Computed properties of BaCuPd2O4 (Ama2)

This crystal was modelled from CaCu3O4 (Pm-3n) by replacing Ca by Ba, then replacing 66.7% of the Cu by Pd in an ordered pattern.

Method
VASP relaxed the cell in r2SCAN, with PBE PAW potentials (O, Cu, Pd, Ba_sv_GW), a 520 eV cutoff, Gaussian smearing of 0.1 eV. A copy was also relaxed with PBEsol (VASP) and the machine-learned potential MACE-MPA-0.

Computing times, on virtual CPUs of a shared Intel Xeon server
Method | k-points | One run
r2SCAN (VASP) | 6×6×6 | not given
r2SCAN (GPAW) | 6×6×6 | 13 min on 8 CPUs
PBEsol (VASP) | 6×6×6 | not given
MACE-MPA-0 | n/a | under 1 s on 1 CPU
One run is the wall time to compute the 16-atom cell from scratch, at fixed geometry with those k-points, plus any analysis of its bands, orbitals and charges, which differs between methods.

The density of states is a broadened average over interpolated bands, and can be 20% or more from the value at the Fermi level itself.

Properties
Property | r2SCAN | PBEsol | MACE-MPA-0
Formation energy (eV/atom) | −1.178 | −1.084 | −1.088
Volume per atom (Å³) | 13.05 | 12.74 | 13.39
Bulk modulus (GPa) | n/a | n/a | 128
Density of states within 0.4 eV of E_F (states/eV per atom) | 0.39 | 0.49 | n/a

It has no band gap in r2SCAN, and the states at the Fermi level are mainly Pd d, O p and Cu d. The hybrid HSE06 in the program VASP has no result, as it failed a test of convergence.

Stability
At 0 K, MACE-MPA-0 finds no imaginary vibration at the zone centre. Its r2SCAN energy of mixing from BaCu3O4 and BaPd3O4 in the Pm-3n structure is −16 meV/atom.

Structure
The crystal is orthorhombic (Ama2). Its primitive cell in POSCAR format:
BaCuPd2O4
1.0
5.9263 0 0
0 5.9367 0.0116
0 0.0116 5.9367
O Ba Pd Cu
8 2 4 2
Direct
0.25 0.2532 0.2468
0.75 0.7501 0.7499
0.25 0.7501 0.7499
0.75 0.2532 0.2468
0.7522 0.7477 0.2495
0.2522 0.2505 0.7523
0.7478 0.2505 0.7523
0.2478 0.7477 0.2495
0 0.0002 0.0001
0.5 0.4999 0.4998
0.25 0.0033 0.4967
0.75 0.0033 0.4967
0.5 0.751 0.0028
0 0.4972 0.749
0.5 0.2488 0.0067
0 0.4933 0.2512